Crystal record: Sr3Fe2Al7 (R-3m)

The starting structure is that of Ca3Cu2Al7 (R-3m), with Cu replaced by Fe, and Ca replaced by Sr.

VASP relaxed the atoms and the lattice in PBE, with PBE PAW potentials (Al, Fe_pv, Sr_sv), a 520 eV cutoff, Gaussian smearing of 0.1 eV and 5×5×5 k-points along the computed cell's own vectors. The spins are collinear and spin–orbit coupling is left out, so no moment has an orbital part. An atom's moment is the part within a sphere round it, so the atoms' moments needn't add up to the cell's. In a test, such moments on V to Ni lay typically 0.2 to 0.4 μB from measured ordered moments. In a test, a search of spin orders like the one below ended with antiparallel spins for three in four known antiferromagnets, and with parallel ones for seven in eight ferromagnets.

Computing times, on virtual CPUs of a shared Intel Xeon server
Method | k-points | Work | Runs | Total CPU time
PBE (VASP) | 5×5×5 | 1 cell of 24 atoms, relaxed | 7 | 4.3 h
A total includes any relaxation, mostly from another method's geometry, and further runs for band edges, spin states, other properties or references, whose cells and meshes can differ.

The PBE formation energy is against the pure elements, each relaxed by the same method, and has no fitted corrections. In a test on known compounds, such values lay typically 0.05 eV per atom from measured enthalpies, and over 0.18 in one case of ten. It doesn't show whether the crystal is stable against other compounds.

The crystal is trigonal (R-3m). Its 24-atom cell in extended XYZ format, in Å:
24
Lattice="-2.8729 4.976 0 2.8729 4.976 0 -2.8729 1.6587 -17.4712" pbc="T T T"
Al 0 6.635 -4.368
Al 1.426 5.811 -6.818
Al 0 8.281 -6.818
Al -1.426 5.811 -6.818
Al -1.447 2.482 -1.918
Al -1.426 7.458 -1.918
Al 0 4.988 -1.918
Al -2.873 4.976 -13.103
Al -1.447 4.153 -15.554
Al -2.873 6.623 -15.554
Al -1.426 9.129 -15.554
Al -1.447 5.799 -10.653
Al -4.299 5.799 -10.653
Al -2.873 3.329 -10.653
Fe 0 6.635 -8.741
Fe -2.873 8.293 -17.465
Fe 0 3.317 -0.006
Fe -2.873 4.976 -8.73
Sr 0 0 0
Sr 0 3.317 -4.955
Sr -2.873 4.976 -3.78
Sr 0 3.317 -8.736
Sr 0 6.635 -13.691
Sr -2.873 8.293 -12.516

Spin moments in μB, in the same order of atoms:
PBE: 0.00 −0.01 −0.01 −0.01 0.01 0.01 0.01 0.00 0.01 0.01 0.01 −0.01 −0.01 −0.01 2.14 −2.14 −2.14 2.14 0.00 0.03 −0.03 0.00 −0.03 0.03

Property | Method and value
Net spin moment of the 24-atom cell | PBE gives 0.00 μB
Formation energy | PBE gives −0.197 eV/atom
Volume | PBE gives 20.81 Å³ per atom

In PBE the state given has antiparallel spins that cancel, and no gap or one of under 0.1 eV. Its spins started with sizes of 3 μB on Fe. The cell was doubled to hold this order. The crystal was first relaxed from a start with parallel spins, and two other patterns of signs were then tried at that geometry. The lower lay 17 meV per atom of Fe below the first state, so it was relaxed in its turn and is the one given. The first had parallel spins, with a net moment of 8.48 μB for this cell. An order that wasn't tried may lie lower. The relaxation kept the symmetry of the atoms and their starting spins. Any distortions of under 0.02 Å were then averaged out.